Magnetic moments of Sr2Y2Ni4O11 (Cmmm)

The starting structure is that of Ba2Nd2Fe4O11 (Cmmm), with Fe replaced by Ni, Nd replaced by Y, and Ba replaced by Sr.

Method
VASP relaxed the atoms and the lattice in PBE+U, with PBE PAW potentials (O, Ni_pv, Sr_sv, Y_sv), a 520 eV cutoff, Gaussian smearing of 0.05 eV, U = 6.2 eV on Ni d and 3×3×6 k-points along the computed cell's own vectors. r2SCAN was run once at that geometry, with no U, from the same starting spins. The spins are collinear and spin–orbit coupling is left out, so no moment has an orbital part. An atom's moment is the part within a sphere round it, so the atoms' moments needn't add up to the cell's. In a test, such moments on V to Ni lay typically 0.2 to 0.4 μB from measured ordered moments. In a test, a search of spin orders like the one below ended with antiparallel spins for three in four known antiferromagnets, and with parallel ones for seven in eight ferromagnets.

Computing times, on virtual CPUs of a shared server
Method | k-points | Work | Runs | Total CPU time
PBE+U (VASP) | 3×3×6 | 1 cell of 19 atoms, relaxed | 10 | 5.7 h
r2SCAN (VASP) | 3×3×6 | 1 cell of 19 atoms, fixed geometry | 1 | 52 min
A total includes any relaxation, mostly from another method's geometry, and further runs for band edges, spin states, other properties or references, whose cells and meshes can differ.

A machine-learned potential finds that the relaxed structure, once disturbed, distorts and gains about 10 meV per atom or more. In a metal, r2SCAN tends to overstate moments. The PBE+U formation energy is against the pure elements, each relaxed by the same method but with no U on Ni. It includes the fitted corrections of Wang et al. (2021) that the Materials Project uses: −0.687 eV for each O and −2.541 eV for each Ni. In a test on known compounds, such values lay typically 0.05 eV per atom from measured enthalpies, and over 0.18 in one case of ten. It doesn't show whether the crystal is stable against other compounds.

Results
Net spin moment of the 19-atom cell: PBE+U gives 4.00 μB, r2SCAN gives 4.00 μB
Formation energy: PBE+U gives −2.212 eV/atom
Volume: PBE+U gives 11.67 Å³ per atom

In PBE+U the state given has parallel spins, and no gap or one of under 0.1 eV. Its spins started with sizes of 3 μB on Ni. The crystal was first relaxed from a start with parallel spins, and two other patterns of signs were then tried at that geometry. The first state is the one given. The nearest other had antiparallel spins that cancel, and lay 102 meV per atom of Ni above it. An order that wasn't tried may lie lower. The relaxation kept the symmetry of the atoms and their starting spins. Any distortions of under 0.02 Å were then averaged out.

Structure
The crystal is orthorhombic, Cmmm (No. 65), with a = 7.767 Å, b = 15.136 Å, c = 3.771 Å. These and the sites are of the conventional cell, and the computed one has 19 atoms.

Element | Site | Position | Spin moment in PBE+U (μB) | Spin moment in r2SCAN (μB)
O | 8p | 0.2400, 0.1028, 0 | −0.11 | 0.00
O | 4j | 0, 0.0907, 1/2 | −0.14 | −0.01
O | 4j | 0, 0.3860, 1/2 | −0.14 | −0.04
O | 4i | 0, 0.2488, 0 | −0.10 | 0.00
O | 2b | 0, 1/2, 0 | −0.20 | −0.04
Ni | 4i | 0, 0.1199, 0 | 1.37 | 1.01
Ni | 4i | 0, 0.3744, 0 | 1.37 | 1.02
Sr | 4f | 1/4, 1/4, 1/2 | 0.00 | 0.00
Y | 4h | 0.2743, 0, 1/2 | 0.01 | 0.00